Relaxed structures: TiFe3C

One point defect at a time was put into TiFe3C: C vacancy; Ti-on-Fe antisite. The perfect cell has 35 atoms. Its lattice was held, and the atoms relaxed.

TiFe3C (Pm-3m), relaxed in r2SCAN:
{"group": "Pm-3m", "cell": {"a": 3.714}, "sites": [["C", "1b", 0.5, 0.5, 0.5], ["Fe", "3c", 0, 0.5, 0.5], ["Ti", "1a", 0, 0, 0]]}

TiFe3C (Pm-3m), relaxed in PBEsol:
{"group": "Pm-3m", "cell": {"a": 3.701}, "sites": [["C", "1b", 0.5, 0.5, 0.5], ["Fe", "3c", 0, 0.5, 0.5], ["Ti", "1a", 0, 0, 0]]}

A neutral C vacancy in TiFe3C (Pm-3m), 35-atom cell, relaxed in r2SCAN:
{"group": "R-3", "cell": {"a": 13.897, "c": 6.433}, "sites": [["C", "18f", 0.0441, 0.812, 0.6768], ["Fe", "9d", 0, 0.5, 0.5], ["Fe", "18f", 0.0213, 0.4035, 0.8298], ["Fe", "18f", 0.0226, 0.9081, 0.8393], ["Fe", "18f", 0.0728, 0.2151, 0.5007], ["Ti", "3b", 0, 0, 0.5], ["Ti", "18f", 0.0467, 0.8129, 0.1635]]}

A neutral C vacancy in TiFe3C (Pm-3m), 35-atom cell, relaxed in PBEsol:
{"group": "R-3", "cell": {"a": 13.846, "c": 6.41}, "sites": [["C", "18f", 0.0439, 0.8121, 0.6775], ["Fe", "9d", 0, 0.5, 0.5], ["Fe", "18f", 0.0209, 0.4033, 0.8295], ["Fe", "18f", 0.0225, 0.9087, 0.8402], ["Fe", "18f", 0.0729, 0.2152, 0.5009], ["Ti", "3b", 0, 0, 0.5], ["Ti", "18f", 0.0468, 0.8124, 0.164]]}

A neutral Ti-on-Fe antisite in TiFe3C (Pm-3m), 35-atom cell, relaxed in r2SCAN:
35
Lattice="3.714 -3.714 -3.714 -3.714 0 -7.4281 0 7.4281 -3.714" pbc="T T T"
Fe 0.006 1.877 -12.976
Ti -0.001 0.076 -11.221
Ti 0.001 3.638 -11.063
Fe -1.904 5.573 -11.132
Ti 0 -1.857 -9.285
Fe -1.903 0.01 -9.286
Fe -0.006 1.837 -9.308
C 1.823 1.85 -9.286
C -1.871 1.854 -9.281
Fe -1.857 3.714 -9.285
Fe 1.851 3.713 -9.289
C -1.843 5.574 -9.289
Fe 0.004 5.55 -9.332
Fe 1.917 -1.858 -7.415
Ti 0.006 0.063 -7.355
Fe -1.81 1.855 -7.438
Fe 1.857 1.857 -7.428
Ti 0.002 3.713 -7.444
Fe -1.836 5.569 -7.431
C 1.857 -1.857 -5.571
Fe -1.811 -0.01 -5.57
Fe 1.863 0.001 -5.567
Fe 0.034 1.832 -5.575
C -1.768 1.859 -5.567
C 1.891 1.864 -5.57
Fe -1.801 3.723 -5.575
Fe 1.801 3.705 -5.567
Fe -0.034 5.596 -5.567
C 1.768 5.569 -5.575
Ti -0.006 7.365 -3.787
Fe 1.797 -1.856 -3.727
Ti 0 0 -3.714
Fe 1.836 1.859 -3.711
Ti -0.002 3.715 -3.698
Fe -0.004 1.878 -1.811

A neutral Ti-on-Fe antisite in TiFe3C (Pm-3m), 35-atom cell, relaxed in PBEsol:
35
Lattice="3.7006 -3.7006 -3.7006 -3.7006 0 -7.4013 0 7.4013 -3.7006" pbc="T T T"
Fe 0.012 1.867 -12.929
Ti -0.001 0.075 -11.18
Fe -1.895 5.554 -11.095
Ti 0.001 3.625 -11.023
Ti 0 -1.85 -9.252
Fe -1.894 0.006 -9.251
Fe -0.012 1.834 -9.274
C 1.811 1.844 -9.253
Fe -1.85 3.701 -9.252
Fe 1.845 3.699 -9.255
Fe 0.005 5.532 -9.295
C -1.834 5.554 -9.255
C -1.867 1.848 -9.248
Fe 1.906 -1.852 -7.392
Fe -1.806 1.848 -7.408
Fe 1.85 1.85 -7.401
Ti 0.003 3.701 -7.418
Fe -1.832 5.55 -7.404
Ti 0.007 0.061 -7.33
C 1.85 -1.85 -5.551
Fe -1.807 -0.006 -5.551
Fe 0.04 1.825 -5.557
Fe -1.799 3.706 -5.555
C 1.75 5.549 -5.554
Fe 1.856 0.001 -5.547
C -1.75 1.853 -5.547
C 1.89 1.857 -5.55
Fe 1.799 3.695 -5.547
Fe -0.04 5.576 -5.545
Ti -0.007 7.34 -3.772
Fe 1.795 -1.849 -3.71
Ti 0 0 -3.701
Fe 1.832 1.852 -3.698
Ti -0.003 3.7 -3.684
Fe -0.005 1.869 -1.807
